Relaxed structures: K2SiF6

A uniaxial stress strained K2SiF6 along [001]. Positive strain is tensile. The atoms and the rest of the lattice relaxed, so that the only stress is the imposed one.

K2SiF6 (Fm-3m), relaxed in PBE (VASP):
{"group": "Fm-3m", "cell": {"a": 8.261}, "sites": [["F", "24e", 0, 0, 0.2083], ["K", "8c", 0.25, 0.25, 0.25], ["Si", "4a", 0, 0, 0]]}

K2SiF6 (Fm-3m), relaxed in PBE+D3 (GPAW):
{"group": "Fm-3m", "cell": {"a": 8.138}, "sites": [["F", "24e", 0, 0, 0.212], ["K", "8c", 0.25, 0.25, 0.25], ["Si", "4a", 0, 0, 0]]}

K2SiF6 (Fm-3m), relaxed in BLYP (SIESTA):
{"group": "Fm-3m", "cell": {"a": 8.146}, "sites": [["F", "24e", 0, 0, 0.214], ["K", "8c", 0.25, 0.25, 0.25], ["Si", "4a", 0, 0, 0]]}

K2SiF6 (Fm-3m), -1.6% uniaxial strain along [001], relaxed in PBE (VASP):
{"group": "I4/mmm", "cell": {"a": 5.87, "c": 8.129}, "sites": [["F", "4e", 0, 0, 0.2113], ["F", "8h", 0.2074, 0.2074, 0], ["K", "4d", 0, 0.5, 0.25], ["Si", "2a", 0, 0, 0]]}

K2SiF6 (Fm-3m), -1.6% uniaxial strain along [001], relaxed in PBE+D3 (GPAW):
{"group": "I4/mmm", "cell": {"a": 5.786, "c": 8.008}, "sites": [["F", "4e", 0, 0, 0.2151], ["F", "8h", 0.211, 0.211, 0], ["K", "4d", 0, 0.5, 0.25], ["Si", "2a", 0, 0, 0]]}

K2SiF6 (Fm-3m), -1.6% uniaxial strain along [001], relaxed in BLYP (SIESTA):
{"group": "I4/mmm", "cell": {"a": 5.786, "c": 8.015}, "sites": [["F", "4e", 0, 0, 0.217], ["F", "8h", 0.2131, 0.2131, 0], ["K", "4d", 0, 0.5, 0.25], ["Si", "2a", 0, 0, 0]]}

K2SiF6 (Fm-3m), -0.8% uniaxial strain along [001], relaxed in PBE (VASP):
{"group": "I4/mmm", "cell": {"a": 5.856, "c": 8.195}, "sites": [["F", "4e", 0, 0, 0.2098], ["F", "8h", 0.2078, 0.2078, 0], ["K", "4d", 0, 0.5, 0.25], ["Si", "2a", 0, 0, 0]]}

K2SiF6 (Fm-3m), -0.8% uniaxial strain along [001], relaxed in PBE+D3 (GPAW):
{"group": "I4/mmm", "cell": {"a": 5.77, "c": 8.073}, "sites": [["F", "4e", 0, 0, 0.2135], ["F", "8h", 0.2115, 0.2115, 0], ["K", "4d", 0, 0.5, 0.25], ["Si", "2a", 0, 0, 0]]}

K2SiF6 (Fm-3m), -0.8% uniaxial strain along [001], relaxed in BLYP (SIESTA):
{"group": "I4/mmm", "cell": {"a": 5.773, "c": 8.08}, "sites": [["F", "4e", 0, 0, 0.2155], ["F", "8h", 0.2136, 0.2136, 0], ["K", "4d", 0, 0.5, 0.25], ["Si", "2a", 0, 0, 0]]}

K2SiF6 (Fm-3m), +0.8% uniaxial strain along [001], relaxed in PBE (VASP):
{"group": "I4/mmm", "cell": {"a": 5.827, "c": 8.327}, "sites": [["F", "4e", 0, 0, 0.2068], ["F", "8h", 0.2087, 0.2087, 0], ["K", "4d", 0, 0.5, 0.25], ["Si", "2a", 0, 0, 0]]}

K2SiF6 (Fm-3m), +0.8% uniaxial strain along [001], relaxed in PBE+D3 (GPAW):
{"group": "I4/mmm", "cell": {"a": 5.739, "c": 8.204}, "sites": [["F", "4e", 0, 0, 0.2105], ["F", "8h", 0.2125, 0.2125, 0], ["K", "4d", 0, 0.5, 0.25], ["Si", "2a", 0, 0, 0]]}

K2SiF6 (Fm-3m), +0.8% uniaxial strain along [001], relaxed in BLYP (SIESTA):
{"group": "I4/mmm", "cell": {"a": 5.743, "c": 8.21}, "sites": [["F", "4e", 0, 0, 0.2125], ["F", "8h", 0.2145, 0.2145, 0], ["K", "4d", 0, 0.5, 0.25], ["Si", "2a", 0, 0, 0]]}

K2SiF6 (Fm-3m), +1.6% uniaxial strain along [001], relaxed in PBE (VASP):
{"group": "I4/mmm", "cell": {"a": 5.813, "c": 8.393}, "sites": [["F", "4e", 0, 0, 0.2054], ["F", "8h", 0.2091, 0.2091, 0], ["K", "4d", 0, 0.5, 0.25], ["Si", "2a", 0, 0, 0]]}

K2SiF6 (Fm-3m), +1.6% uniaxial strain along [001], relaxed in PBE+D3 (GPAW):
{"group": "I4/mmm", "cell": {"a": 5.724, "c": 8.269}, "sites": [["F", "4e", 0, 0, 0.2091], ["F", "8h", 0.213, 0.213, 0], ["K", "4d", 0, 0.5, 0.25], ["Si", "2a", 0, 0, 0]]}

K2SiF6 (Fm-3m), +1.6% uniaxial strain along [001], relaxed in BLYP (SIESTA):
{"group": "I4/mmm", "cell": {"a": 5.726, "c": 8.276}, "sites": [["F", "4e", 0, 0, 0.2111], ["F", "8h", 0.215, 0.215, 0], ["K", "4d", 0, 0.5, 0.25], ["Si", "2a", 0, 0, 0]]}

K2SiF6 (Fm-3m), +1.6% uniaxial strain along [001], other dimensions held, relaxed in PBE (VASP):
{"group": "I4/mmm", "cell": {"a": 5.841, "c": 8.393}, "sites": [["F", "4e", 0, 0, 0.2053], ["F", "8h", 0.2082, 0.2082, 0], ["K", "4d", 0, 0.5, 0.25], ["Si", "2a", 0, 0, 0]]}

K2SiF6 (Fm-3m), +1.6% uniaxial strain along [001], other dimensions held, relaxed in PBE+D3 (GPAW):
{"group": "I4/mmm", "cell": {"a": 5.755, "c": 8.269}, "sites": [["F", "4e", 0, 0, 0.209], ["F", "8h", 0.212, 0.212, 0], ["K", "4d", 0, 0.5, 0.25], ["Si", "2a", 0, 0, 0]]}

K2SiF6 (Fm-3m), +1.6% uniaxial strain along [001], other dimensions held, relaxed in BLYP (SIESTA):
{"group": "I4/mmm", "cell": {"a": 5.76, "c": 8.276}, "sites": [["F", "4e", 0, 0, 0.2111], ["F", "8h", 0.2139, 0.2139, 0], ["K", "4d", 0, 0.5, 0.25], ["Si", "2a", 0, 0, 0]]}
